Relaxed structures: In3GaSe3S

One point defect at a time was put into In3GaSe3S: Se-on-S antisite; In vacancy (next to 1 In and 3 Se); Ga interstitial. The perfect cell has 32 atoms. Its lattice was held, and the atoms relaxed.

In3GaSe3S (P3m1), relaxed in r2SCAN+D3(BJ) (VASP):
{"group": "P3m1", "cell": {"a": 3.913, "c": 16.549}, "sites": [["Ga", "1c", "2/3", "1/3", 0.0864], ["In", "1b", "1/3", "2/3", 0.4093], ["In", "1b", "1/3", "2/3", 0.5777], ["In", "1c", "2/3", "1/3", 0.9284], ["S", "1c", "2/3", "1/3", 0.34], ["Se", "1a", 0, 0, 0.1523], ["Se", "1a", 0, 0, 0.8484], ["Se", "1c", "2/3", "1/3", 0.6576]]}

A neutral Se-on-S antisite in In3GaSe3S (P3m1), 32-atom cell, relaxed in r2SCAN+D3(BJ) (VASP):
{"group": "P3m1", "cell": {"a": 7.826, "c": 16.549}, "sites": [["Ga", "1a", 0, 0, 0.0853], ["Ga", "3d", 0.5003, 0.0006, 0.0853], ["In", "1a", 0, 0, 0.9276], ["In", "1b", "1/3", "2/3", 0.4103], ["In", "1b", "1/3", "2/3", 0.5787], ["In", "3d", 0.3341, 0.167, 0.5794], ["In", "3d", 0.3367, 0.1684, 0.4113], ["In", "3d", 0.5002, 0.0004, 0.9276], ["S", "3d", 0.5001, 0.0003, 0.3413], ["Se", "1a", 0, 0, 0.3323], ["Se", "1a", 0, 0, 0.6586], ["Se", "1c", "2/3", "1/3", 0.1517], ["Se", "1c", "2/3", "1/3", 0.8473], ["Se", "3d", 0.0007, 0.5004, 0.6592], ["Se", "3d", 0.1667, 0.3333, 0.8477], ["Se", "3d", 0.1669, 0.3339, 0.151]]}

A neutral Se-on-S antisite in In3GaSe3S (P3m1), 32-atom cell, relaxed in PBE+D3(BJ) (VASP):
{"group": "P3m1", "cell": {"a": 7.852, "c": 16.327}, "sites": [["Ga", "1a", 0, 0, 0.0868], ["Ga", "3d", 0.5004, 0.0009, 0.0868], ["In", "1a", 0, 0, 0.9262], ["In", "1b", "1/3", "2/3", 0.409], ["In", "1b", "1/3", "2/3", 0.58], ["In", "3d", 0.3343, 0.1672, 0.5806], ["In", "3d", 0.3369, 0.1684, 0.4098], ["In", "3d", 0.5003, 0.0006, 0.9262], ["S", "3d", 0.5001, 0.0002, 0.338], ["Se", "1a", 0, 0, 0.3287], ["Se", "1a", 0, 0, 0.6621], ["Se", "1c", "2/3", "1/3", 0.1557], ["Se", "1c", "2/3", "1/3", 0.8433], ["Se", "3d", 0.0007, 0.5004, 0.6629], ["Se", "3d", 0.1667, 0.3334, 0.8439], ["Se", "3d", 0.167, 0.334, 0.1547]]}

A neutral In vacancy (next to 1 In and 3 Se) in In3GaSe3S (P3m1), 32-atom cell, relaxed in r2SCAN+D3(BJ) (VASP):
{"group": "P3m1", "cell": {"a": 7.826, "c": 16.549}, "sites": [["Ga", "1c", "2/3", "1/3", 0.0847], ["Ga", "3d", 0.1669, 0.3338, 0.0845], ["In", "1a", 0, 0, 0.4848], ["In", "1c", "2/3", "1/3", 0.9261], ["In", "3d", 0.1674, 0.3347, 0.9258], ["In", "3d", 0.5054, 0.0107, 0.408], ["In", "3d", 0.5069, 0.0138, 0.576], ["S", "1c", "2/3", "1/3", 0.3305], ["S", "3d", 0.1482, 0.2963, 0.3685], ["Se", "1b", "1/3", "2/3", 0.1519], ["Se", "1b", "1/3", "2/3", 0.844], ["Se", "1c", "2/3", "1/3", 0.6652], ["Se", "3d", 0.1426, 0.2853, 0.6188], ["Se", "3d", 0.3328, 0.1664, 0.846], ["Se", "3d", 0.3329, 0.1664, 0.1505]]}

A neutral In vacancy (next to 1 In and 3 Se) in In3GaSe3S (P3m1), 32-atom cell, relaxed in PBE+D3(BJ) (VASP):
{"group": "P3m1", "cell": {"a": 7.852, "c": 16.327}, "sites": [["Ga", "1c", "2/3", "1/3", 0.0854], ["Ga", "3d", 0.1671, 0.3341, 0.0857], ["In", "1a", 0, 0, 0.4843], ["In", "1c", "2/3", "1/3", 0.924], ["In", "3d", 0.1677, 0.3353, 0.9239], ["In", "3d", 0.5048, 0.0096, 0.4071], ["In", "3d", 0.5062, 0.0123, 0.5784], ["S", "1c", "2/3", "1/3", 0.3284], ["S", "3d", 0.1478, 0.2956, 0.3653], ["Se", "1b", "1/3", "2/3", 0.1558], ["Se", "1b", "1/3", "2/3", 0.8389], ["Se", "1c", "2/3", "1/3", 0.6691], ["Se", "3d", 0.1412, 0.2825, 0.6226], ["Se", "3d", 0.3325, 0.1662, 0.8415], ["Se", "3d", 0.333, 0.1665, 0.1539]]}

A neutral Ga interstitial in In3GaSe3S (P3m1), 32-atom cell, relaxed in r2SCAN+D3(BJ) (VASP):
{"group": "P3m1", "cell": {"a": 7.826, "c": 16.549}, "sites": [["Ga", "1a", 0, 0, 0.1003], ["Ga", "1b", "1/3", "2/3", 0.7599], ["Ga", "3d", 0.5009, 0.0018, 0.0938], ["In", "1a", 0, 0, 0.944], ["In", "1b", "1/3", "2/3", 0.3953], ["In", "1b", "1/3", "2/3", 0.5614], ["In", "3d", 0.3254, 0.1627, 0.5698], ["In", "3d", 0.33, 0.165, 0.402], ["In", "3d", 0.5034, 0.0068, 0.9363], ["S", "1a", 0, 0, 0.331], ["S", "3d", 0.5023, 0.0046, 0.3327], ["Se", "1a", 0, 0, 0.6557], ["Se", "1c", "2/3", "1/3", 0.1584], ["Se", "1c", "2/3", "1/3", 0.8506], ["Se", "3d", 0.0028, 0.5014, 0.6481], ["Se", "3d", 0.1638, 0.3276, 0.8568], ["Se", "3d", 0.169, 0.338, 0.1591]]}

A neutral Ga interstitial in In3GaSe3S (P3m1), 32-atom cell, relaxed in PBE+D3(BJ) (VASP):
{"group": "P3m1", "cell": {"a": 7.852, "c": 16.327}, "sites": [["Ga", "1a", 0, 0, 0.1045], ["Ga", "1b", "1/3", "2/3", 0.7603], ["Ga", "3d", 0.5012, 0.0024, 0.0945], ["In", "1a", 0, 0, 0.9456], ["In", "1b", "1/3", "2/3", 0.3926], ["In", "1b", "1/3", "2/3", 0.5614], ["In", "3d", 0.3228, 0.1614, 0.5712], ["In", "3d", 0.3297, 0.1648, 0.4008], ["In", "3d", 0.5039, 0.0078, 0.9342], ["S", "1a", 0, 0, 0.3275], ["S", "3d", 0.5028, 0.0056, 0.3294], ["Se", "1a", 0, 0, 0.6611], ["Se", "1c", "2/3", "1/3", 0.162], ["Se", "1c", "2/3", "1/3", 0.8452], ["Se", "3d", 0.0022, 0.5011, 0.6509], ["Se", "3d", 0.1623, 0.3246, 0.8536], ["Se", "3d", 0.17, 0.3399, 0.163]]}
